Relaxed structures: Ag2TiSe3

In Ag2TiSe3, every Ag atom was replaced by Li, Na or Au. Each began in the structure of Ag2TiSe3, and the atoms and the lattice relaxed within its symmetry.

Ag2TiSe3 (Imm2), relaxed in optB88-vdW (VASP):
{"group": "Imm2", "cell": {"a": 4.208, "b": 12.304, "c": 6.09}, "sites": [["Ag", "4d", 0, 0.3345, 0.0067], ["Se", "2b", 0, 0.5, 0.2948], ["Se", "4d", 0, 0.1548, 0.2438], ["Ti", "2a", 0, 0, 0.0146]]}

Ag2TiSe3 (Imm2), relaxed in MS2 (VASP):
{"group": "Imm2", "cell": {"a": 4.199, "b": 12.1, "c": 6.033}, "sites": [["Ag", "4d", 0, 0.3392, 0.9996], ["Se", "2b", 0, 0.5, 0.7017], ["Se", "4d", 0, 0.1592, 0.7547], ["Ti", "2a", 0, 0, 0.9793]]}

Li2TiSe3 (Imm2), relaxed in PBEsol (our DFT code):
{"group": "Imm2", "cell": {"a": 4.05, "b": 11.991, "c": 5.915}, "sites": [["Li", "4d", 0, 0.3324, 0.0031], ["Se", "2b", 0, 0.5, 0.2855], ["Se", "4d", 0, 0.158, 0.2485], ["Ti", "2a", 0, 0, 0.0219]]}

Li2TiSe3 (Imm2), relaxed in optB88-vdW (VASP):
{"group": "Imm2", "cell": {"a": 4.093, "b": 12.115, "c": 5.952}, "sites": [["Li", "4d", 0, 0.332, 0.0036], ["Se", "2b", 0, 0.5, 0.2836], ["Se", "4d", 0, 0.1578, 0.249], ["Ti", "2a", 0, 0, 0.0215]]}

Li2TiSe3 (Imm2), relaxed in MS2 (VASP):
{"group": "Imm2", "cell": {"a": 4.066, "b": 12.102, "c": 5.916}, "sites": [["Li", "4d", 0, 0.3325, 0.9961], ["Se", "2b", 0, 0.5, 0.7177], ["Se", "4d", 0, 0.1585, 0.7514], ["Ti", "2a", 0, 0, 0.977]]}

Na2TiSe3 (Imm2), relaxed in PBEsol (our DFT code):
{"group": "Imm2", "cell": {"a": 4.131, "b": 13.027, "c": 6.653}, "sites": [["Na", "4d", 0, 0.3376, 0.9866], ["Se", "2b", 0, 0.5, 0.6823], ["Se", "4d", 0, 0.1458, 0.7786], ["Ti", "2a", 0, 0, 0.9768]]}

Na2TiSe3 (Imm2), relaxed in optB88-vdW (VASP):
{"group": "Imm2", "cell": {"a": 4.169, "b": 13.049, "c": 6.651}, "sites": [["Na", "4d", 0, 0.3373, 0.9866], ["Se", "2b", 0, 0.5, 0.6863], ["Se", "4d", 0, 0.1466, 0.7764], ["Ti", "2a", 0, 0, 0.9774]]}

Au2TiSe3 (Imm2), unstable to distortion according to a learned potential, relaxed in PBEsol (our DFT code):
{"group": "Imm2", "cell": {"a": 4.235, "b": 11.838, "c": 5.588}, "sites": [["Au", "4d", 0, 0.3786, 0.9465], ["Se", "2b", 0, 0.5, 0.3407], ["Se", "4d", 0, 0.1854, 0.25], ["Ti", "2a", 0, 0, 0.0769]]}

Au2TiSe3 (Imm2), unstable to distortion according to a learned potential, relaxed in optB88-vdW (VASP):
{"group": "Imm2", "cell": {"a": 4.322, "b": 11.989, "c": 5.781}, "sites": [["Au", "4d", 0, 0.3778, 0.9495], ["Se", "2b", 0, 0.5, 0.3423], ["Se", "4d", 0, 0.1801, 0.252], ["Ti", "2a", 0, 0, 0.065]]}

Au2TiSe3 (Imm2), unstable to distortion according to a learned potential, relaxed in MS2 (VASP):
{"group": "Imm2", "cell": {"a": 4.231, "b": 12.076, "c": 5.553}, "sites": [["Au", "4d", 0, 0.3819, 0.9405], ["Se", "2b", 0, 0.5, 0.3396], ["Se", "4d", 0, 0.1856, 0.251], ["Ti", "2a", 0, 0, 0.0877]]}

Na2TiSe3 (Imm2), held on the lattice of Ag2TiSe3, relaxed in r2SCAN (our DFT code):
{"group": "Imm2", "cell": {"a": 4.181, "b": 12.268, "c": 6.073}, "sites": [["Na", "4d", 0, 0.3385, 0.9931], ["Se", "2b", 0, 0.5, 0.6897], ["Se", "4d", 0, 0.152, 0.7654], ["Ti", "2a", 0, 0, 0.9829]]}

Na2TiSe3 (Imm2), held on the lattice of Ag2TiSe3, relaxed in PBEsol (our DFT code):
{"group": "Imm2", "cell": {"a": 4.18, "b": 12.062, "c": 5.935}, "sites": [["Na", "4d", 0, 0.3406, 0.0042], ["Se", "2b", 0, 0.5, 0.3149], ["Se", "4d", 0, 0.1538, 0.236], ["Ti", "2a", 0, 0, 0.0151]]}

Na2TiSe3 (Imm2), held on the lattice of Ag2TiSe3, relaxed in optB88-vdW (VASP):
{"group": "Imm2", "cell": {"a": 4.208, "b": 12.303, "c": 6.09}, "sites": [["Na", "4d", 0, 0.3385, 0.0068], ["Se", "2b", 0, 0.5, 0.3101], ["Se", "4d", 0, 0.1521, 0.2355], ["Ti", "2a", 0, 0, 0.0158]]}

Na2TiSe3 (Imm2), held on the lattice of Ag2TiSe3, relaxed in MS2 (VASP):
{"group": "Imm2", "cell": {"a": 4.201, "b": 12.093, "c": 6.032}, "sites": [["Na", "4d", 0, 0.3425, 0.9984], ["Se", "2b", 0, 0.5, 0.6843], ["Se", "4d", 0, 0.1555, 0.7641], ["Ti", "2a", 0, 0, 0.9803]]}
